Relaxed structures: W2Si

In W2Si, a fraction x of the W atoms was replaced by Mo. Every composition used one cell of 9 atoms with 6 of these sites, and the atoms and the lattice relaxed.

W2Si (P-31m), relaxed in AM05 (VASP):
{"group": "P-31m", "cell": {"a": 5.679, "c": 5.586}, "sites": [["Si", "1a", 0, 0, 0], ["Si", "2d", "1/3", "2/3", 0.5], ["W", "6k", 0, 0.3915, 0.1817]]}

Mo4W2Si3 (C2), relaxed in PBEsol (GPAW):
{"group": "C2", "cell": {"a": 5.721, "b": 10.005, "c": 5.457, "beta": 90.47}, "sites": [["Mo", "4c", 0.11, 0.5001, 0.1834], ["Mo", "4c", 0.1902, 0.194, 0.1919], ["Si", "2a", 0, 0.0013, 0], ["Si", "2b", 0, 0.3369, 0.5], ["Si", "2b", 0, 0.6666, 0.5], ["W", "4c", 0.1929, 0.8035, 0.1789]]}

Mo4W2Si3 (C2), relaxed in AM05 (VASP):
{"group": "C2", "cell": {"a": 5.687, "b": 9.951, "c": 5.481, "beta": 90.43}, "sites": [["Mo", "4c", 0.1094, 0.5002, 0.1828], ["Mo", "4c", 0.1906, 0.1942, 0.1905], ["Si", "2a", 0, 0.0011, 0], ["Si", "2b", 0, 0.3369, 0.5], ["Si", "2b", 0, 0.667, 0.5], ["W", "4c", 0.1936, 0.8031, 0.1775]]}

Mo2Si (P-31m), relaxed in r2SCAN (VASP):
{"group": "P-31m", "cell": {"a": 5.867, "c": 5.318}, "sites": [["Mo", "6k", 0, 0.3877, 0.1863], ["Si", "1a", 0, 0, 0], ["Si", "2d", "1/3", "2/3", 0.5]]}
